Computed properties of Y2InSbO7 (Ama2)

Y2InSbO7 was derived from Y3BiO7 (Cmcm) by replacing 33.3% of the Y by In in an ordered pattern, then replacing Bi by Sb.

r2SCAN: meta-GGA DFT (our DFT code), gave the structure
HSE06: hybrid DFT (our DFT code), at the r2SCAN geometry
PBEsol: plane-wave DFT (our DFT code), relaxed for itself

Computing times, on virtual CPUs of a shared AMD EPYC server
Method | k-points | One run
r2SCAN (our DFT code) | 4×4×3 | 82 s on 1 CPU
PBEsol (our DFT code) | 4×4×3 | 52 s on 1 CPU
r2SCAN (our DFT code, second run) | 4×4×3 | 47 s on 1 CPU
HLE17 (VASP) | 4×4×3 | not given
HSE06 (our DFT code) | 2×2×2 | 63 s on 1 CPU
DD-r2SCANH+SOC (our DFT code) | 2×2×2 | 2.8 min on 4 CPUs
HSE06+BSE (VASP) | 4×4×3 | not given
One run is the wall time to compute the 22-atom cell from scratch, at fixed geometry with those k-points, plus any analysis of its bands, orbitals and charges, which differs between methods. One run of DD-r2SCANH+SOC (our DFT code) leaves out the run for its permittivity. The time of a method with +BSE in its name includes its semilocal bands and screening, but not the run whose gap it borrows.

Spin-orbit coupling is left out of the properties listed below, though the crystal holds Sb.

The crystal is orthorhombic, Ama2 (No. 40), with a = 7.465 Å, b = 10.403 Å, c = 7.289 Å. Its sites are O 4b (1/4, 0.1402, 0.007), 4b (3/4, 0.0645, 0.497), 4b (1/4, 0.3668, 0.487), 8c (0.028, 0.1252, 0.701), 8c (0.029, 0.1258, 0.303); Y 4a (0, 0, 0.989), 4b (3/4, 0.2319, 0.268); In 4b (1/4, 0.2576, 0.242); Sb 4a (0, 0, 0.502).

Band gap (eV): r2SCAN gives 3.41, HSE06 gives 4.39, PBEsol gives 2.67
Formation energy (eV/atom): r2SCAN gives −2.762, PBEsol gives −2.562
Volume per atom (Å³): r2SCAN gives 12.87, PBEsol gives 12.78
Mean static permittivity: r2SCAN gives 17.3, PBEsol gives 18.5
Bulk modulus (GPa): PBEsol gives 163
Harmonic-mean electron mass (m_e): r2SCAN gives 0.385, PBEsol gives 0.364

In r2SCAN the gap is indirect; the valence edge is mainly O p. The hybrid DD-r2SCANH+SOC in our DFT code disagrees on the band gap, giving 5.52 eV. Excitons were added by the Bethe-Salpeter equation (HSE06+BSE, in VASP), on r2SCAN bands moved rigidly to the gap of HSE06. The equation's k-mesh and limited bands can put its refractive index 5% off, or 10% near the absorption edge. HSE06's gap is often 1 to 3 eV too narrow in a wide-gap crystal, and about 1 eV in a thin film, which puts the excitons too low by as much, and an index up to 15% too high. In HSE06+BSE, the mean refractive index at 589 nm is 2.03.

A sample of this composition has been made, with a cell that fits Fd-3m (Luan et al., 2012).

At 0 K, r2SCAN finds no imaginary vibration at the zone centre.